Relaxed structures: RhNi5Cu6

In RhNi5Cu6, one Ni atom in 10 (next to 8 Cu and 4 Ni) was replaced by Al or Fe. All runs used one cell of 24 atoms, in which the atoms and the lattice relaxed.

RhNi5Cu6 (P2/m), spin-polarized, relaxed in r2SCAN:
{"group": "P2/m", "cell": {"a": 4.378, "b": 5.021, "c": 6.16, "beta": 90.68}, "sites": [["Cu", "2j", 0.5, 0.2442, 0], ["Cu", "4o", 0.1696, 0.2468, 0.6616], ["Ni", "1a", 0, 0, 0], ["Ni", "2m", 0.3324, 0, 0.3335], ["Ni", "2n", 0.3375, 0.5, 0.3359], ["Rh", "1b", 0, 0.5, 0]]}

Al substituting for Ni (next to 8 Cu and 4 Ni) in RhNi5Cu6 (P2/m), 1 in 10, spin-polarized, relaxed in r2SCAN:
24
Lattice="-4.3856 5.0302 -0.0163 -4.3856 -5.0302 -0.0163 4.3084 0 6.198" pbc="T T T"
Rh -4.385 -2.527 -0.012
Cu -2.197 -1.229 -0.005
Ni -8.766 0 -0.028
Ni -4.383 0 -0.011
Cu -2.197 1.229 -0.005
Rh -4.385 2.527 -0.012
Ni -2.929 -2.534 2.072
Cu -5.127 -1.252 2.072
Cu -0.794 -1.252 2.092
Ni -2.951 0 2.051
Al 1.431 0 2.059
Cu -5.127 1.252 2.072
Cu -0.794 1.252 2.092
Ni -2.929 2.534 2.072
Ni -1.531 -2.528 4.099
Cu 0.675 -1.255 4.113
Cu -3.69 -1.24 4.076
Ni -1.512 0 4.106
Ni 2.862 0 4.117
Cu -3.69 1.24 4.076
Cu 0.675 1.255 4.113
Ni -1.531 2.528 4.099
Cu -2.256 -1.24 6.149
Cu -2.256 1.24 6.149

Al substituting for Ni (next to 8 Cu and 4 Ni) in RhNi5Cu6 (P2/m), 1 in 10, spin-polarized, relaxed in PBEsol:
24
Lattice="-4.3687 5.0134 -0.011 -4.3687 -5.0134 -0.011 4.2844 0 6.1652" pbc="T T T"
Rh -4.368 -2.519 -0.006
Cu -2.189 -1.225 -0.003
Ni -8.732 0 -0.016
Ni -4.368 0 -0.007
Cu -2.189 1.225 -0.003
Rh -4.368 2.519 -0.006
Ni -2.946 0 2.044
Al 1.422 0 2.05
Ni -2.925 -2.522 2.061
Cu -5.111 -1.249 2.066
Cu -0.796 -1.249 2.083
Cu -5.111 1.249 2.066
Cu -0.796 1.249 2.083
Ni -2.925 2.522 2.061
Ni -1.527 -2.52 4.085
Cu 0.669 -1.252 4.097
Cu -3.678 -1.236 4.063
Ni -5.886 0 4.077
Ni -1.506 0 4.093
Cu -3.678 1.236 4.063
Cu 0.669 1.252 4.097
Ni -1.527 2.52 4.085
Cu -2.254 -1.237 6.124
Cu -2.254 1.237 6.124

Fe substituting for Ni (next to 8 Cu and 4 Ni) in RhNi5Cu6 (P2/m), 1 in 10, spin-polarized, relaxed in r2SCAN:
24
Lattice="-4.3948 5.0177 -0.0003 -4.3948 -5.0177 -0.0003 4.2949 0 6.1786" pbc="T T T"
Rh -4.39 -2.523 0.007
Cu -2.198 -1.227 0
Ni -8.769 0 0.028
Ni -4.391 0 0.003
Cu -2.198 1.227 0
Rh -4.39 2.523 0.007
Ni -2.943 -2.56 2.081
Cu -5.14 -1.247 2.082
Cu -0.811 -1.247 2.1
Fe -7.361 0 2.053
Ni -2.966 0 2.059
Cu -5.14 1.247 2.082
Cu -0.811 1.247 2.1
Ni -2.943 2.56 2.081
Ni -1.552 -2.523 4.101
Cu -3.715 -1.24 4.086
Cu 0.654 -1.247 4.111
Ni -5.95 0 4.081
Ni -1.533 0 4.112
Cu -3.715 1.24 4.086
Cu 0.654 1.247 4.111
Ni -1.552 2.523 4.101
Cu -2.276 -1.235 6.152
Cu -2.276 1.235 6.152

Fe substituting for Ni (next to 8 Cu and 4 Ni) in RhNi5Cu6 (P2/m), 1 in 10, spin-polarized, relaxed in PBEsol:
24
Lattice="-4.3783 4.9907 0.01 -4.3783 -4.9907 0.01 4.2643 0 6.1352" pbc="T T T"
Rh -4.373 -2.504 0.013
Cu -2.188 -1.221 0.005
Ni -4.375 0 0.013
Ni 0.022 0 0.032
Cu -2.188 1.221 0.005
Rh -4.373 2.504 0.013
Fe 1.414 0 2.041
Ni -2.942 -2.54 2.072
Cu -5.136 -1.239 2.081
Cu -0.808 -1.24 2.087
Ni -2.963 0 2.054
Cu -5.136 1.239 2.081
Cu -0.808 1.24 2.087
Ni -2.942 2.54 2.072
Ni -1.553 -2.506 4.086
Cu -3.71 -1.233 4.075
Cu 0.648 -1.239 4.083
Ni -5.931 0 4.079
Ni -1.533 0 4.097
Cu -3.71 1.233 4.075
Cu 0.648 1.239 4.083
Ni -1.553 2.506 4.086
Cu -2.285 -1.228 6.131
Cu -2.285 1.228 6.131
